Orthorhombic Al4Cr3Sn6 from first principles

The starting structure is that of Mn3Al10 (P63/mmc), with Mn replaced by Cr, and the Al on one of its sites replaced by Sn.

Method
VASP relaxed the atoms and the lattice in PBE, with PBE PAW potentials (Al, Cr_pv, Sn_d), a 520 eV cutoff, Gaussian smearing of 0.1 eV and 4×4×3 k-points along the computed cell's own vectors. The spins are collinear and spin–orbit coupling is left out, so no moment has an orbital part. An atom's moment is the part within a sphere round it, so the atoms' moments needn't add up to the cell's. In a test, such moments on V to Ni lay typically 0.2 to 0.4 μB from measured ordered moments. In a test, a search of spin orders like the one below ended with antiparallel spins for three in four known antiferromagnets, and with parallel ones for seven in eight ferromagnets.

Computing times, on virtual CPUs of a shared server
Method | k-points | Work | Runs | Total CPU time
PBE (VASP) | 4×4×3 | 1 cell of 26 atoms, relaxed | 9 | 11 h
A total includes any relaxation, mostly from another method's geometry, and further runs for band edges, spin states, other properties or references, whose cells and meshes can differ.

The relaxed crystal lies within 0.1 Å of the higher symmetry Cmcm. In a test of crystals so near a higher symmetry, about one in twenty had stopped over 1 meV per atom short of its minimum. The PBE formation energy is against the pure elements, each relaxed by the same method, and has no fitted corrections. In a test on known compounds, such values lay typically 0.05 eV per atom from measured enthalpies, and over 0.18 in one case of ten.

Structure
The crystal is orthorhombic (Ama2). Its 26-atom cell in JSON:
{"lattice_angstrom": [[8.2231, 0.0, 0.0], [-4.1115, 7.16, 0.0], [0.0, 0.0, 8.7518]], "species": ["Al", "Al", "Al", "Al", "Al", "Al", "Al", "Al", "Cr", "Cr", "Cr", "Cr", "Cr", "Cr", "Sn", "Sn", "Sn", "Sn", "Sn", "Sn", "Sn", "Sn", "Sn", "Sn", "Sn", "Sn"], "fractional": [[0.0021, 0.0, 0.0], [0.0021, 0.0, 0.5], [0.4477, 0.8974, 0.25], [0.5525, 0.4554, 0.75], [0.9038, 0.4552, 0.75], [0.097, 0.5446, 0.25], [0.4486, 0.5448, 0.25], [0.5502, 0.1026, 0.75], [0.1211, 0.2426, 0.25], [0.8812, 0.1282, 0.75], [0.248, 0.1298, 0.75], [0.753, 0.8718, 0.25], [0.1182, 0.8702, 0.25], [0.8785, 0.7574, 0.75], [0.2037, 0.4059, 0.9348], [0.7976, 0.2005, 0.4323], [0.4005, 0.199, 0.4311], [0.5971, 0.7995, 0.9323], [0.2014, 0.801, 0.9311], [0.7978, 0.5941, 0.0652], [0.7976, 0.2005, 0.0677], [0.7978, 0.5941, 0.4348], [0.4005, 0.199, 0.0689], [0.5971, 0.7995, 0.5677], [0.2037, 0.4059, 0.5652], [0.2014, 0.801, 0.5689]]}

Spin moments in μB, in the same order of atoms:
PBE: 0.00 0.00 0.00 0.04 0.00 −0.04 0.00 0.00 2.28 2.59 −2.34 −2.59 2.34 −2.28 −0.01 −0.02 0.01 0.02 −0.01 0.01 −0.02 0.01 0.01 0.02 −0.01 −0.01

Results
Property | Method and value
Net spin moment of the 26-atom cell | PBE gives 0.00 μB
Formation energy | PBE gives 0.135 eV/atom
Volume | PBE gives 19.82 Å³ per atom

In PBE the state given has antiparallel spins that cancel, and no gap or one of under 0.1 eV. Its spins started with sizes of 3 μB on Cr. The crystal was first relaxed from a start with parallel spins, and two other patterns of signs were then tried at that geometry. The lower lay 15 meV per atom of Cr below the first state, so it was relaxed in its turn and is the one given. The first had parallel spins, with a net moment of 11.04 μB for this cell. An order that wasn't tried may lie lower. The relaxation kept the symmetry of the atoms and their starting spins. Any distortions of under 0.02 Å were then averaged out. The crystal started in the space group P63/mmc and ended in Ama2. That change may belong to this one state at 0 K, and need not be seen in a sample.

As the formation energy is positive, the crystal is unstable against its elements in this method.